V2RhPd2Sn (P-3m1)

The starting structure is that of Mn2Pd3Sn (P-3m1), with Mn replaced by V, and the Pd on one of its sites replaced by Rh.

Method
VASP relaxed the atoms and the lattice in PBE, with PBE PAW potentials (V_pv, Rh_pv, Pd, Sn_d), a 520 eV cutoff, Gaussian smearing of 0.1 eV and 7×7×3 k-points along the computed cell's own vectors. The spins are collinear and spin–orbit coupling is left out, so no moment has an orbital part. An atom's moment is the part within a sphere round it, so the atoms' moments needn't add up to the cell's. In a test, such moments on V to Ni lay typically 0.2 to 0.4 μB from measured ordered moments. In a test, a search of spin orders like the one below ended with antiparallel spins for three in four known antiferromagnets, and with parallel ones for seven in eight ferromagnets.

Computing times, on virtual CPUs of a shared Intel Xeon server
Method | k-points | Work | Runs | Total CPU time
PBE (VASP) | 7×7×3 | 1 cell of 12 atoms, relaxed | 8 | 3.9 h
A total includes any relaxation, mostly from another method's geometry, and further runs for band edges, spin states, other properties or references, whose cells and meshes can differ.

A machine-learned potential finds that the relaxed structure, once disturbed, distorts and gains about 100 meV per atom or more. The PBE formation energy is against the pure elements, each relaxed by the same method, and has no fitted corrections. In a test on known compounds, such values lay typically 0.05 eV per atom from measured enthalpies, and over 0.18 in one case of ten. It doesn't show whether the crystal is stable against other compounds.

Results
Net spin moment of the 12-atom cell: PBE gives 8.30 μB
Formation energy: PBE gives −0.176 eV/atom
Volume: PBE gives 15.82 Å³ per atom

In PBE the state given has parallel spins, and no gap or one of under 0.1 eV. Its spins started with sizes of 2.5 μB on V. The crystal was first relaxed from a start with parallel spins, and two other patterns of signs were then tried at that geometry. The first state is the one given. The nearest other had antiparallel spins that cancel, and lay 1 meV per atom of V above it. So small a difference leaves the true order open. The relaxation kept the symmetry of the atoms and their starting spins. Any distortions of under 0.02 Å were then averaged out.

Structure
The crystal is trigonal (P-3m1). Its 12-atom cell in fractional coordinates:
a, b, c = 4.45, 4.45, 11.069 Å; α, β, γ = 90°, 90°, 120°
V 0 0 0.5
V 0.3333 0.6667 0.157
V 0.6667 0.3333 0.843
V 0 0 0
Rh 0.3333 0.6667 0.4219
Rh 0.6667 0.3333 0.5781
Pd 0.6667 0.3333 0.0833
Pd 0 0 0.754
Pd 0 0 0.246
Pd 0.3333 0.6667 0.9167
Sn 0.3333 0.6667 0.6673
Sn 0.6667 0.3333 0.3327

Spin moments in μB, in the same order of atoms:
PBE: 1.44 1.73 1.73 1.82 0.12 0.12 0.16 0.12 0.12 0.16 −0.02 −0.02